Trigonal LaErCu2Si2 from first principles

LaErCu2Si2 was derived from LaYCu2Si2 (P-3m1) by replacing Y by Er.

Structure relaxed by PBEsol in our DFT code. Also run on that structure: the hybrid HSE06 (our DFT code).

Computing times, on virtual CPUs of a shared AMD EPYC server
Method | k-points | One run
PBEsol (our DFT code) | 11×11×5 | 96 s on 2 CPUs
r2SCAN (VASP) | 11×11×5 | not given
r2SCAN+SOC (VASP) | 11×11×5 | not given
HSE06 (our DFT code) | 9×9×4 | 7.1 min on 8 CPUs
HISS (our DFT code) | 9×9×4 | 9.2 min on 8 CPUs
One run is the wall time to compute the 6-atom cell from scratch, at fixed geometry with those k-points, plus any analysis of its bands, orbitals and charges, which differs between methods.

PBEsol: Without U the 4f levels lie too near the Fermi level. HSE06: An open 4f shell can settle in one of several states, which need not be the lowest. HSE06 tends to make a metal's bands too wide and its moments too large, so a GGA is often nearer to measurement. The density of states is a broadened average over interpolated bands, and can be 20% or more from the value at the Fermi level itself. Bulk LaErCu2Si2 was computed with parallel spins. At its relaxed geometry under PBEsol, the lower of two antiparallel starts ends within 15 meV per magnetic atom, so the true order is left open. A review of the runs doubts the density of states from PBEsol (FLEUR), as the smearing may have much effect on the result.

data_LaErCu2Si2
_symmetry_space_group_name_H-M 'P-3m1'
_symmetry_Int_Tables_number 164
_cell_length_a 4.151
_cell_length_b 4.151
_cell_length_c 7.694
_cell_angle_alpha 90
_cell_angle_beta 90
_cell_angle_gamma 120
loop_
_atom_site_label
_atom_site_fract_x
_atom_site_fract_y
_atom_site_fract_z
Si1 0.6667 0.3333 0.2664
Cu1 0.3333 0.6667 0.2781
Er1 0 0 0.5
La1 0 0 0

Property | Method and value
Formation energy (eV/atom) | PBEsol gives −0.642
Spin moment per atom (μB) | PBEsol gives 0.45, HSE06 gives 0.51
Volume per atom (Å³) | PBEsol gives 19.13
Density of states at E_F (states/eV per atom) | PBEsol gives 1.46, HSE06 gives 0.22

It has no band gap in PBEsol, and the states at the Fermi level are mainly Er f. It has none in HSE06 or HISS either. All-electron PBEsol in the program FLEUR disagrees on the density of states at E_F, giving 3.16 states/eV per atom.

At 0 K, the machine-learned potential SevenNet-0 finds no imaginary vibration in a supercell of 24 atoms.